Monoclinic GaAl6PAs6 from first principles

The starting structure is that of AlAs (F-43m), with 1/7 of the Al replaced by Ga and 1/7 of the As replaced by P in one ordered arrangement.

The geometry is from r2SCAN (VASP, 520 eV cutoff) under symmetry constraints. Single-point runs followed with the hybrid HSE06@PBE (GPAW). Values from PBEsol (VASP) follow a separate relaxation.

Computing times, on virtual CPUs of a shared Intel Xeon server
Method | k-points | One run
r2SCAN (VASP) | 7×7×2 | not given
PBEsol (VASP) | 7×7×2 | not given
rSCAN (GPAW) | 7×7×2 | 19 min on 8 CPUs
HSE06@PBE (GPAW) | 4×4×1 | 2.8 min on 4 CPUs
One run is the wall time to compute the 14-atom cell from scratch, at fixed geometry with those k-points, plus any analysis of its bands, orbitals and charges, which differs between methods.

The formation energy's elemental references include orthorhombic P.

Monoclinic, Cm (No. 8), with a = 13.240 Å, b = 3.994 Å, c = 11.972 Å, β = 95.7°
Al 2a (0.9988, 0, 0.0005), 2a (0.5766, 0, 0.2848), 2a (0.1426, 0, 0.5711), 2a (0.7136, 0, 0.8593), 2a (0.2848, 0, 0.1488), 2a (0.8559, 0, 0.4232)
P 2a (0.7506, 0, 0.2498)
Ga 2a (0.4278, 0, 0.7124)
As 2a (0.4635, 0, 0.1089), 2a (0.0367, 0, 0.3910), 2a (0.6075, 0, 0.6793), 2a (0.1787, 0, 0.9680), 2a (0.3210, 0, 0.5321), 2a (0.8919, 0, 0.8209)

Ga has 4 As at 2.45 to 2.46 Å.

At 0 K, the machine-learned potential PET-MAD-S 1.6 finds no imaginary vibration in a supercell of 56 atoms.

Method | Band gap (eV) | Formation energy (eV/atom) | Volume per atom (Å³) | Harmonic-mean hole mass (m_e)
r2SCAN | 1.76 | −0.620 | 22.50 | 0.27
HSE06@PBE | 2.07 | n/a | n/a | n/a
PBEsol | 1.30 | −0.434 | 22.52 | 0.23

In r2SCAN the gap is indirect; the valence edge is mainly As p; the conduction edge is mainly Al p and As s.